Relaxed structures: BaCaTi2O6

In BaCaTi2O6, every Ba atom was replaced by Sr or Pb. Each began in the structure of BaCaTi2O6, and the atoms and the lattice relaxed within its symmetry.

BaCaTi2O6 (P4/mmm), unstable to distortion according to a learned potential, relaxed in r2SCAN (VASP):
{"group": "P4/mmm", "cell": {"a": 5.564, "c": 3.919}, "sites": [["Ba", "1b", 0, 0, 0.5], ["Ca", "1d", 0.5, 0.5, 0.5], ["O", "2e", 0, 0.5, 0.5], ["O", "4j", 0.2562, 0.2562, 0], ["Ti", "2f", 0, 0.5, 0]]}

SrCaTi2O6 (P4/mmm), unstable to distortion according to a learned potential, relaxed in r2SCAN (VASP):
{"group": "P4/mmm", "cell": {"a": 5.497, "c": 3.884}, "sites": [["Ca", "1d", 0.5, 0.5, 0.5], ["O", "2e", 0, 0.5, 0.5], ["O", "4j", 0.2523, 0.2523, 0], ["Sr", "1b", 0, 0, 0.5], ["Ti", "2f", 0, 0.5, 0]]}

PbCaTi2O6 (P4/mmm), unstable to distortion according to a learned potential, relaxed in r2SCAN (VASP):
{"group": "P4/mmm", "cell": {"a": 5.517, "c": 3.897}, "sites": [["Ca", "1d", 0.5, 0.5, 0.5], ["O", "2e", 0, 0.5, 0.5], ["O", "4j", 0.2552, 0.2552, 0], ["Pb", "1b", 0, 0, 0.5], ["Ti", "2f", 0, 0.5, 0]]}

PbCaTi2O6 (P4/mmm), unstable to distortion according to a learned potential, relaxed in PBE (GPAW):
{"group": "P4/mmm", "cell": {"a": 5.559, "c": 3.927}, "sites": [["Ca", "1d", 0.5, 0.5, 0.5], ["O", "2e", 0, 0.5, 0.5], ["O", "4j", 0.2554, 0.2554, 0], ["Pb", "1b", 0, 0, 0.5], ["Ti", "2f", 0, 0.5, 0]]}

SrCaTi2O6 (P4/mmm), held on the lattice of BaCaTi2O6, relaxed in r2SCAN (VASP):
{"group": "P4/mmm", "cell": {"a": 5.564, "c": 3.919}, "sites": [["Ca", "1d", 0.5, 0.5, 0.5], ["O", "2e", 0, 0.5, 0.5], ["O", "4j", 0.2521, 0.2521, 0], ["Sr", "1b", 0, 0, 0.5], ["Ti", "2f", 0, 0.5, 0]]}

SrCaTi2O6 (P4/mmm), held on the lattice of BaCaTi2O6, relaxed in PBE (GPAW):
{"group": "P4/mmm", "cell": {"a": 5.607, "c": 3.95}, "sites": [["Ca", "1d", 0.5, 0.5, 0.5], ["O", "2e", 0, 0.5, 0.5], ["O", "4j", 0.2521, 0.2521, 0], ["Sr", "1b", 0, 0, 0.5], ["Ti", "2f", 0, 0.5, 0]]}

SrCaTi2O6 (P4/mmm), held on the lattice of BaCaTi2O6, relaxed in PBEsol (VASP):
{"group": "P4/mmm", "cell": {"a": 5.535, "c": 3.901}, "sites": [["Ca", "1d", 0.5, 0.5, 0.5], ["O", "2e", 0, 0.5, 0.5], ["O", "4j", 0.252, 0.252, 0], ["Sr", "1b", 0, 0, 0.5], ["Ti", "2f", 0, 0.5, 0]]}
